Relaxed structures: TaCoGe

In TaCoGe, one Co atom in 8 was replaced by Ni, Ru or Ir. All runs used one cell of 24 atoms, in which the atoms and the lattice relaxed.

TaCoGe (F-43m), relaxed in BEEF-vdW (VASP):
{"group": "F-43m", "cell": {"a": 5.716}, "sites": [["Co", "4d", 0.25, 0.25, 0.75], ["Ge", "4b", 0, 0, 0.5], ["Ta", "4a", 0, 0, 0]]}

TaCoGe (F-43m), relaxed in r2SCAN+rVV10 (our DFT code):
{"group": "F-43m", "cell": {"a": 5.648}, "sites": [["Co", "4d", 0.25, 0.25, 0.75], ["Ge", "4b", 0, 0, 0.5], ["Ta", "4a", 0, 0, 0]]}

TaCoGe (F-43m), relaxed in HISS (our DFT code):
{"group": "F-43m", "cell": {"a": 5.618}, "sites": [["Co", "4d", 0.25, 0.25, 0.75], ["Ge", "4b", 0, 0, 0.5], ["Ta", "4a", 0, 0, 0]]}

TaCoGe (F-43m), relaxed in HSE06 (our DFT code):
{"group": "F-43m", "cell": {"a": 5.645}, "sites": [["Co", "4d", 0.25, 0.25, 0.75], ["Ge", "4b", 0, 0, 0.5], ["Ta", "4a", 0, 0, 0]]}

Ni substituting for Co in TaCoGe (F-43m), 1 in 8, relaxed in r2SCAN (our DFT code):
{"group": "F-43m", "cell": {"a": 11.337}, "sites": [["Co", "4c", 0.25, 0.25, 0.25], ["Co", "24f", 0, 0, 0.2507], ["Ge", "16e", 0.1244, 0.1244, 0.8756], ["Ge", "16e", 0.1255, 0.1255, 0.3745], ["Ni", "4d", 0.25, 0.25, 0.75], ["Ta", "16e", 0.1238, 0.1238, 0.6238], ["Ta", "16e", 0.1253, 0.1253, 0.1253]]}

Ni substituting for Co in TaCoGe (F-43m), 1 in 8, relaxed in PBEsol (our DFT code):
{"group": "F-43m", "cell": {"a": 11.296}, "sites": [["Co", "4c", 0.25, 0.25, 0.25], ["Co", "24f", 0, 0, 0.2506], ["Ge", "16e", 0.1244, 0.1244, 0.8756], ["Ge", "16e", 0.1255, 0.1255, 0.3745], ["Ni", "4d", 0.25, 0.25, 0.75], ["Ta", "16e", 0.1238, 0.1238, 0.6238], ["Ta", "16e", 0.1253, 0.1253, 0.1253]]}

Ni substituting for Co in TaCoGe (F-43m), 1 in 8, relaxed in BEEF-vdW (VASP):
{"group": "F-43m", "cell": {"a": 11.443}, "sites": [["Co", "4c", 0.25, 0.25, 0.25], ["Co", "24f", 0, 0, 0.2506], ["Ge", "16e", 0.1244, 0.1244, 0.8756], ["Ge", "16e", 0.1255, 0.1255, 0.3745], ["Ni", "4d", 0.25, 0.25, 0.75], ["Ta", "16e", 0.1237, 0.1237, 0.6237], ["Ta", "16e", 0.1253, 0.1253, 0.1253]]}

Ni substituting for Co in TaCoGe (F-43m), 1 in 8, relaxed in r2SCAN+rVV10 (our DFT code):
{"group": "F-43m", "cell": {"a": 11.307}, "sites": [["Co", "4c", 0.25, 0.25, 0.25], ["Co", "24f", 0, 0, 0.2507], ["Ge", "16e", 0.1244, 0.1244, 0.8756], ["Ge", "16e", 0.1255, 0.1255, 0.3745], ["Ni", "4d", 0.25, 0.25, 0.75], ["Ta", "16e", 0.1238, 0.1238, 0.6238], ["Ta", "16e", 0.1253, 0.1253, 0.1253]]}

Ru substituting for Co in TaCoGe (F-43m), 1 in 8, relaxed in r2SCAN (our DFT code):
{"group": "F-43m", "cell": {"a": 11.409}, "sites": [["Co", "4c", 0.25, 0.25, 0.25], ["Co", "24f", 0, 0, 0.2501], ["Ge", "16e", 0.1224, 0.1224, 0.8776], ["Ge", "16e", 0.1262, 0.1262, 0.3738], ["Ru", "4d", 0.25, 0.25, 0.75], ["Ta", "16e", 0.1216, 0.1216, 0.6216], ["Ta", "16e", 0.1248, 0.1248, 0.1248]]}

Ru substituting for Co in TaCoGe (F-43m), 1 in 8, relaxed in PBEsol (our DFT code):
{"group": "F-43m", "cell": {"a": 11.368}, "sites": [["Co", "4c", 0.25, 0.25, 0.25], ["Co", "24f", 0, 0, 0.2501], ["Ge", "16e", 0.1223, 0.1223, 0.8777], ["Ge", "16e", 0.1261, 0.1261, 0.3739], ["Ru", "4d", 0.25, 0.25, 0.75], ["Ta", "16e", 0.1217, 0.1217, 0.6217], ["Ta", "16e", 0.1248, 0.1248, 0.1248]]}

Ru substituting for Co in TaCoGe (F-43m), 1 in 8, relaxed in BEEF-vdW (VASP):
{"group": "F-43m", "cell": {"a": 11.515}, "sites": [["Co", "4c", 0.25, 0.25, 0.25], ["Co", "24f", 0, 0, 0.25], ["Ge", "16e", 0.1223, 0.1223, 0.8777], ["Ge", "16e", 0.1261, 0.1261, 0.3739], ["Ru", "4d", 0.25, 0.25, 0.75], ["Ta", "16e", 0.1217, 0.1217, 0.6217], ["Ta", "16e", 0.1248, 0.1248, 0.1248]]}

Ru substituting for Co in TaCoGe (F-43m), 1 in 8, relaxed in r2SCAN+rVV10 (our DFT code):
{"group": "F-43m", "cell": {"a": 11.379}, "sites": [["Co", "4c", 0.25, 0.25, 0.25], ["Co", "24f", 0, 0, 0.2501], ["Ge", "16e", 0.1224, 0.1224, 0.8776], ["Ge", "16e", 0.1262, 0.1262, 0.3738], ["Ru", "4d", 0.25, 0.25, 0.75], ["Ta", "16e", 0.1215, 0.1215, 0.6215], ["Ta", "16e", 0.1248, 0.1248, 0.1248]]}

Ir substituting for Co in TaCoGe (F-43m), 1 in 8, relaxed in r2SCAN (our DFT code):
{"group": "F-43m", "cell": {"a": 11.416}, "sites": [["Co", "4c", 0.25, 0.25, 0.25], ["Co", "24f", 0, 0, 0.2502], ["Ge", "16e", 0.1217, 0.1217, 0.8783], ["Ge", "16e", 0.1262, 0.1262, 0.3738], ["Ir", "4d", 0.25, 0.25, 0.75], ["Ta", "16e", 0.1208, 0.1208, 0.6208], ["Ta", "16e", 0.1249, 0.1249, 0.1249]]}

Ir substituting for Co in TaCoGe (F-43m), 1 in 8, relaxed in PBEsol (our DFT code):
{"group": "F-43m", "cell": {"a": 11.376}, "sites": [["Co", "4c", 0.25, 0.25, 0.25], ["Co", "24f", 0, 0, 0.2502], ["Ge", "16e", 0.1216, 0.1216, 0.8784], ["Ge", "16e", 0.1262, 0.1262, 0.3738], ["Ir", "4d", 0.25, 0.25, 0.75], ["Ta", "16e", 0.1208, 0.1208, 0.6208], ["Ta", "16e", 0.125, 0.125, 0.125]]}

Ir substituting for Co in TaCoGe (F-43m), 1 in 8, relaxed in BEEF-vdW (VASP):
{"group": "F-43m", "cell": {"a": 11.521}, "sites": [["Co", "4c", 0.25, 0.25, 0.25], ["Co", "24f", 0, 0, 0.2502], ["Ge", "16e", 0.1215, 0.1215, 0.8785], ["Ge", "16e", 0.1261, 0.1261, 0.3739], ["Ir", "4d", 0.25, 0.25, 0.75], ["Ta", "16e", 0.1209, 0.1209, 0.6209], ["Ta", "16e", 0.125, 0.125, 0.125]]}

Ir substituting for Co in TaCoGe (F-43m), 1 in 8, relaxed in r2SCAN+rVV10 (our DFT code):
{"group": "F-43m", "cell": {"a": 11.386}, "sites": [["Co", "4c", 0.25, 0.25, 0.25], ["Co", "24f", 0, 0, 0.2502], ["Ge", "16e", 0.1217, 0.1217, 0.8783], ["Ge", "16e", 0.1262, 0.1262, 0.3738], ["Ir", "4d", 0.25, 0.25, 0.75], ["Ta", "16e", 0.1207, 0.1207, 0.6207], ["Ta", "16e", 0.1249, 0.1249, 0.1249]]}

Ir substituting for Co in TaCoGe (F-43m), 1 in 8, relaxed in HISS (our DFT code):
{"group": "F-43m", "cell": {"a": 11.328}, "sites": [["Co", "4c", 0.25, 0.25, 0.25], ["Co", "24f", 0, 0, 0.2502], ["Ge", "16e", 0.1218, 0.1218, 0.8782], ["Ge", "16e", 0.1264, 0.1264, 0.3736], ["Ir", "4d", 0.25, 0.25, 0.75], ["Ta", "16e", 0.1205, 0.1205, 0.6205], ["Ta", "16e", 0.1248, 0.1248, 0.1248]]}

Ir substituting for Co in TaCoGe (F-43m), 1 in 8, relaxed in HSE06 (our DFT code):
{"group": "F-43m", "cell": {"a": 11.38}, "sites": [["Co", "4c", 0.25, 0.25, 0.25], ["Co", "24f", 0, 0, 0.2502], ["Ge", "16e", 0.1218, 0.1218, 0.8782], ["Ge", "16e", 0.1263, 0.1263, 0.3737], ["Ir", "4d", 0.25, 0.25, 0.75], ["Ta", "16e", 0.1207, 0.1207, 0.6207], ["Ta", "16e", 0.1248, 0.1248, 0.1248]]}
